HfRuTi2O8 (P422)

This crystal was derived from HfZrTi2O8 (P222; itself made from HfO2 by substitution) by replacing Zr by Ge, then replacing Ge by Ru.

The geometry is from PBE (Quantum ESPRESSO, 45 Ry cutoff) under symmetry constraints. Single-point runs followed with the hybrid HSE06 (VASP) and mBJ (VASP). Values from the machine-learned potential PET-OMat-S follow a separate relaxation.

Computing times, on virtual CPUs of a shared server
Method | k-points | One run
PBE (Quantum ESPRESSO) | 6×6×6 | 95 s on 4 CPUs
mBJ (VASP) | 6×6×6 | not given
HSE06 (VASP) | 4×3×3 | not given
PET-OMat-S | n/a | under 1 s on 1 CPU
One run is the wall time to compute the 12-atom cell from scratch, at fixed geometry with those k-points, plus any analysis of its bands, orbitals and charges, which differs between methods.

The HSE06 k-mesh misses a band edge, which was reached by a step of 0.18 eV along the PBE bands.

The crystal is tetragonal (P422). Its primitive cell in extended XYZ format, in Å:
12
Lattice="4.9122 0 0 0 4.9586 0 0 0 4.9586" pbc="T T T"
O 3.693 1.062 3.509
O 1.219 1.45 3.897
O 1.219 1.062 1.45
O 3.693 1.45 1.062
O 1.219 3.897 3.509
O 3.693 3.509 3.897
O 3.693 3.897 1.45
O 1.219 3.509 1.062
Ti 2.456 0 2.479
Ti 2.456 2.479 0
Ru 0 2.479 2.479
Hf 0 0 0

Hf has 8 O at 2.17 Å; Ti has 8 O at 1.93 to 2.38 Å; Ru has 8 O at 2.13 Å.

Property | Method and value
Band gap (eV) | PBE gives 0.11, HSE06 gives 1.79, mBJ gives 1.53
Formation energy (eV/atom) | PBE gives −2.421
Volume per atom (Å³) | PBE gives 10.06, PET-OMat-S gives 10.07

At 0 K, PET-OMat-S finds it unstable against strain.